Relaxed structures: BeTe

Biaxial strain was applied to BeTe in the (0001) plane. Positive strain is tensile. The atoms and the rest of the lattice relaxed, so that the only stress is the imposed one.

BeTe (P63mc), -1.5% biaxial strain in the (0001) plane, relaxed in PBE (Quantum ESPRESSO):
{"group": "P6_3mc", "cell": {"a": 3.931, "c": 6.618}, "sites": [["Be", "2b", "1/3", "2/3", 0.0019], ["Te", "2b", "1/3", "2/3", 0.3731]]}

BeTe (P63mc), -0.75% biaxial strain in the (0001) plane, relaxed in PBE (Quantum ESPRESSO):
{"group": "P6_3mc", "cell": {"a": 3.961, "c": 6.602}, "sites": [["Be", "2b", "1/3", "2/3", 0.0013], ["Te", "2b", "1/3", "2/3", 0.3737]]}

BeTe (P63mc), +0.75% biaxial strain in the (0001) plane, relaxed in PBE (Quantum ESPRESSO):
{"group": "P6_3mc", "cell": {"a": 4.021, "c": 6.571}, "sites": [["Be", "2b", "1/3", "2/3", 0.0001], ["Te", "2b", "1/3", "2/3", 0.3749]]}

BeTe (P63mc), +1.5% biaxial strain in the (0001) plane, relaxed in PBE (Quantum ESPRESSO):
{"group": "P6_3mc", "cell": {"a": 4.051, "c": 6.556}, "sites": [["Be", "2b", "1/3", "2/3", 0.9996], ["Te", "2b", "1/3", "2/3", 0.3754]]}

BeTe (P63mc), +1.5% biaxial strain in the (0001) plane, other dimensions held, relaxed in PBE (Quantum ESPRESSO):
{"group": "P6_3mc", "cell": {"a": 4.051, "c": 6.587}, "sites": [["Be", "2b", "1/3", "2/3", 0.9998], ["Te", "2b", "1/3", "2/3", 0.3752]]}
